Relaxed structures: PbS

One point defect at a time was put into PbS: S vacancy; Pb-on-S antisite; Pb vacancy. The perfect cell has 32 atoms. Its lattice was held, and the atoms relaxed.

A neutral Pb-on-S antisite in PbS (Fm-3m), 32-atom cell, relaxed in PBE (VASP):
{"group": "Im-3m", "cell": {"a": 12.015}, "sites": [["Pb", "2a", 0, 0, 0], ["Pb", "8c", 0.25, 0.25, 0.25], ["Pb", "12d", 0, 0.25, 0.5], ["Pb", "12e", 0, 0, 0.2605], ["S", "6b", 0, 0, 0.5], ["S", "24h", 0, 0.2514, 0.2514]]}

A neutral Pb vacancy in PbS (Fm-3m), 32-atom cell, relaxed in TPSS (VASP):
{"group": "Im-3m", "cell": {"a": 11.944}, "sites": [["Pb", "6b", 0, 0, 0.5], ["Pb", "24h", 0, 0.2456, 0.2456], ["S", "8c", 0.25, 0.25, 0.25], ["S", "12d", 0, 0.25, 0.5], ["S", "12e", 0, 0, 0.2555]]}
